Relaxed structures: GdPd2In

In GdPd2In, one Gd atom in 8 was replaced by Ca, Y or Hf. All runs used one cell of 32 atoms, in which the atoms and the lattice relaxed.

GdPd2In (Fm-3m), spin-polarized, relaxed in PBEsol:
{"group": "Fm-3m", "cell": {"a": 6.73}, "sites": [["Gd", "4a", 0, 0, 0], ["In", "4b", 0, 0, 0.5], ["Pd", "8c", 0.25, 0.25, 0.25]]}

GdPd2In (Fm-3m), spin-polarized, relaxed in r2SCAN:
{"group": "Fm-3m", "cell": {"a": 6.795}, "sites": [["Gd", "4a", 0, 0, 0], ["In", "4b", 0, 0, 0.5], ["Pd", "8c", 0.25, 0.25, 0.25]]}

Ca substituting for Gd in GdPd2In (Fm-3m), 1 in 8, spin-polarized, relaxed in PBEsol:
{"group": "Fm-3m", "cell": {"a": 13.451}, "sites": [["Ca", "4a", 0, 0, 0], ["Gd", "4b", 0, 0, 0.5], ["Gd", "24d", 0, 0.25, 0.25], ["In", "8c", 0.25, 0.25, 0.25], ["In", "24e", 0, 0, 0.2484], ["Pd", "32f", 0.1246, 0.1246, 0.3754], ["Pd", "32f", 0.1265, 0.1265, 0.1265]]}

Ca substituting for Gd in GdPd2In (Fm-3m), 1 in 8, spin-polarized, relaxed in r2SCAN:
{"group": "Fm-3m", "cell": {"a": 13.579}, "sites": [["Ca", "4a", 0, 0, 0], ["Gd", "4b", 0, 0, 0.5], ["Gd", "24d", 0, 0.25, 0.25], ["In", "8c", 0.25, 0.25, 0.25], ["In", "24e", 0, 0, 0.2484], ["Pd", "32f", 0.1246, 0.1246, 0.3754], ["Pd", "32f", 0.1265, 0.1265, 0.1265]]}

Y substituting for Gd in GdPd2In (Fm-3m), 1 in 8, spin-polarized, relaxed in PBEsol:
{"group": "Fm-3m", "cell": {"a": 13.452}, "sites": [["Gd", "4b", 0, 0, 0.5], ["Gd", "24d", 0, 0.25, 0.25], ["In", "8c", 0.25, 0.25, 0.25], ["In", "24e", 0, 0, 0.2496], ["Pd", "32f", 0.1246, 0.1246, 0.1246], ["Pd", "32f", 0.125, 0.125, 0.375], ["Y", "4a", 0, 0, 0]]}

Y substituting for Gd in GdPd2In (Fm-3m), 1 in 8, spin-polarized, relaxed in r2SCAN:
{"group": "Fm-3m", "cell": {"a": 13.58}, "sites": [["Gd", "4b", 0, 0, 0.5], ["Gd", "24d", 0, 0.25, 0.25], ["In", "8c", 0.25, 0.25, 0.25], ["In", "24e", 0, 0, 0.2495], ["Pd", "32f", 0.1244, 0.1244, 0.1244], ["Pd", "32f", 0.125, 0.125, 0.375], ["Y", "4a", 0, 0, 0]]}

Hf substituting for Gd in GdPd2In (Fm-3m), 1 in 8, spin-polarized, relaxed in PBEsol:
{"group": "Fm-3m", "cell": {"a": 13.416}, "sites": [["Gd", "4b", 0, 0, 0.5], ["Gd", "24d", 0, 0.25, 0.25], ["Hf", "4a", 0, 0, 0], ["In", "8c", 0.25, 0.25, 0.25], ["In", "24e", 0, 0, 0.2506], ["Pd", "32f", 0.1183, 0.1183, 0.1183], ["Pd", "32f", 0.1253, 0.1253, 0.3747]]}

Hf substituting for Gd in GdPd2In (Fm-3m), 1 in 8, spin-polarized, relaxed in r2SCAN:
{"group": "Fm-3m", "cell": {"a": 13.539}, "sites": [["Gd", "4b", 0, 0, 0.5], ["Gd", "24d", 0, 0.25, 0.25], ["Hf", "4a", 0, 0, 0], ["In", "8c", 0.25, 0.25, 0.25], ["In", "24e", 0, 0, 0.2503], ["Pd", "32f", 0.1176, 0.1176, 0.1176], ["Pd", "32f", 0.1254, 0.1254, 0.3746]]}
